Relaxed structures: IrAgBi2O8

In IrAgBi2O8, one Bi atom in 4 was replaced by Se or Te. All runs used one cell of 24 atoms, in which the atoms and the lattice relaxed.

IrAgBi2O8 (P2/m), relaxed in r2SCAN+rVV10:
{"group": "P2/m", "cell": {"a": 4.717, "b": 6.942, "c": 4.764, "beta": 91.23}, "sites": [["Ag", "1a", 0, 0, 0], ["Bi", "2l", 0.5, 0.2517, 0.5], ["Ir", "1b", 0, 0.5, 0], ["O", "2m", 0.2869, 0, 0.3216], ["O", "2n", 0.2502, 0.5, 0.3228], ["O", "4o", 0.2143, 0.2864, 0.8497]]}

Se substituting for Bi in IrAgBi2O8 (P2/m), 1 in 4, relaxed in r2SCAN:
24
Lattice="-4.6615 0 -4.896 4.8062 0 -4.7746 0 -6.8879 0" pbc="T T T"
O 1.25 -3.382 -8.186
O 1.547 -6.53 -8.012
O -1.073 -3.539 -6.385
O -1.261 -0.064 -6.4
O 1.113 -5.022 -5.617
O -3.629 -4.823 -5.638
O -3.665 -1.87 -5.644
O 1.108 -2.133 -5.52
Ir 0.072 -3.578 -4.835
Ag 0.072 -0.099 -4.835
O -0.964 -2.133 -4.15
O -0.968 -5.022 -4.054
O 3.773 -4.823 -4.033
O 3.809 -1.87 -4.026
O 1.218 -3.539 -3.286
O 1.406 -0.064 -3.271
Se -2.331 -5.333 -2.448
Bi 2.403 -5.207 -2.387
Bi -2.331 -1.824 -2.448
Bi 2.403 -1.783 -2.387
O -1.402 -6.53 -1.659
O -1.105 -3.382 -1.485
Ag 0 -6.737 0
Ir 0 -3.368 0

Se substituting for Bi in IrAgBi2O8 (P2/m), 1 in 4, relaxed in PBEsol:
24
Lattice="-4.6274 0 -4.8659 4.8162 0 -4.7882 0 -6.8764 0" pbc="T T T"
O 1.265 -3.39 -8.136
O 1.565 -6.528 -8.011
O -0.991 -3.537 -6.396
O -1.191 -0.085 -6.388
O 1.149 -5.009 -5.58
O -3.58 -4.797 -5.577
O -3.62 -1.866 -5.577
O 1.149 -2.125 -5.486
Ir 0.094 -3.566 -4.827
Ag 0.094 -0.104 -4.827
O -0.961 -2.125 -4.169
O -0.96 -5.009 -4.074
O 3.768 -4.797 -4.077
O 3.809 -1.866 -4.077
O 1.179 -3.537 -3.258
O 1.38 -0.085 -3.266
Se -2.314 -5.294 -2.433
Bi 2.408 -5.217 -2.394
Bi -2.314 -1.802 -2.433
Bi 2.408 -1.793 -2.394
O -1.376 -6.528 -1.643
O -1.076 -3.39 -1.518
Ag 0 -6.706 0
Ir 0 -3.359 0

Te substituting for Bi in IrAgBi2O8 (P2/m), 1 in 4, relaxed in r2SCAN:
24
Lattice="-4.5393 0 -4.84 4.7453 0 -4.7847 0 -6.9552 0" pbc="T T T"
O 1.514 -6.552 -7.997
O 1.432 -3.565 -8.039
O -1.038 -3.542 -6.342
O -1.205 -0.128 -6.346
O 1.167 -5.008 -5.689
O -3.615 -2.016 -5.647
O -3.445 -4.917 -5.507
O 1.144 -2.089 -5.503
Ir 0.103 -3.496 -4.812
Ag 0.103 -0.084 -4.812
O 3.651 -4.917 -4.118
O -0.938 -2.089 -4.122
O 3.821 -2.016 -3.978
O -0.961 -5.008 -3.936
O 1.244 -3.542 -3.282
O 1.411 -0.128 -3.279
Bi 2.373 -5.315 -2.392
Te -2.27 -5.074 -2.42
Bi 2.373 -1.848 -2.392
Bi -2.27 -1.61 -2.42
O -1.308 -6.552 -1.628
O -1.226 -3.565 -1.586
Ag 0 -6.859 0
Ir 0 -3.542 0

Te substituting for Bi in IrAgBi2O8 (P2/m), 1 in 4, relaxed in PBEsol:
24
Lattice="-4.5419 0 -4.8162 4.7679 0 -4.7798 0 -6.9545 0" pbc="T T T"
O 1.531 -6.587 -7.988
O 1.42 -3.541 -8.014
O -1.001 -3.546 -6.334
O -1.17 -0.122 -6.33
O 1.173 -5.012 -5.638
O -3.595 -2.009 -5.58
O -3.454 -4.91 -5.473
O 1.158 -2.087 -5.48
Ir 0.113 -3.5 -4.798
Ag 0.113 -0.084 -4.798
O 3.68 -4.91 -4.123
O -0.932 -2.087 -4.116
O -0.947 -5.012 -3.958
O 3.821 -2.009 -4.016
O 1.227 -3.546 -3.262
O 1.396 -0.122 -3.266
Bi 2.384 -5.315 -2.39
Te -2.271 -5.084 -2.408
Bi 2.384 -1.842 -2.39
Bi -2.271 -1.616 -2.408
O -1.305 -6.587 -1.608
O -1.194 -3.541 -1.582
Ag 0 -6.856 0
Ir 0 -3.529 0

Te substituting for Bi in IrAgBi2O8 (P2/m), 1 in 4, relaxed in r2SCAN+rVV10:
24
Lattice="-4.5066 0 -4.8258 4.7038 0 -4.7638 0 -6.9326 0" pbc="T T T"
O 1.478 -6.536 -7.954
O 1.397 -3.553 -7.99
O -1.013 -3.531 -6.349
O -1.183 -0.126 -6.341
O 1.164 -4.998 -5.648
O -3.572 -1.999 -5.61
O -3.401 -4.908 -5.47
O 1.158 -2.077 -5.453
Ir 0.099 -3.486 -4.795
Ag 0.099 -0.082 -4.795
O 3.599 -4.908 -4.119
O -0.961 -2.077 -4.136
O 3.769 -1.999 -3.979
O -0.967 -4.998 -3.941
O 1.211 -3.531 -3.241
O 1.38 -0.126 -3.249
Bi 2.352 -5.295 -2.382
Te -2.253 -5.057 -2.413
Bi 2.352 -1.843 -2.382
Bi -2.253 -1.6 -2.413
O -1.281 -6.536 -1.636
O -1.2 -3.553 -1.6
Ag 0 -6.841 0
Ir 0 -3.531 0
